Relaxed structures: GeSiN2O

The Si and Ge atoms of GeSiN2O were arranged in different patterns on the sites that they share. All patterns used one cell of 15 atoms with 6 of these sites, and the atoms and the lattice relaxed.

GeSiN2O (P1), P1 order with 62% unlike pairs, relaxed in PBE (VASP):
15
Lattice="-2.9093 -1.5048 -4.2749 2.2481 3.0035 -4.2529 5.1542 -4.5046 0.0186" pbc="T T T"
Si 1.347 -1.473 -6.15
Si 1.349 1.484 -6.156
O 2.969 -1.486 -5.919
O 3.145 -4.52 -5.844
N 0.662 -2.939 -5.508
N 0.637 0.003 -5.528
N 5.826 -1.574 -5.449
Si -0.9 -0.01 -4.654
Ge 4.181 -1.524 -4.616
N 4.076 -3.088 -3.679
N -1.08 -1.424 -3.651
N 4.025 0.007 -3.609
Ge 4.3 -3.018 -1.848
O 0.722 -1.516 -1.661
Ge 1.935 -1.467 -0.36

GeSiN2O (P1), P1 order with 52% unlike pairs, relaxed in PBE (VASP):
15
Lattice="-2.8909 -1.4847 -4.2462 2.2566 3.0035 -4.254 5.179 -4.5244 0.0075" pbc="T T T"
Ge 1.336 -1.464 -6.146
Si 1.403 1.506 -6.142
O 3.104 -1.543 -6.026
O 3.167 -4.522 -5.786
N 5.881 -1.594 -5.458
N 0.649 0.092 -5.455
N 0.594 -2.991 -5.435
Ge 4.226 -1.534 -4.653
Si -0.889 -0.001 -4.602
N 4.096 -3.078 -3.66
N -0.984 -1.491 -3.658
N 4.011 0.054 -3.735
Ge 4.303 -3.028 -1.83
O 0.757 -1.468 -1.536
Si 1.931 -1.477 -0.382
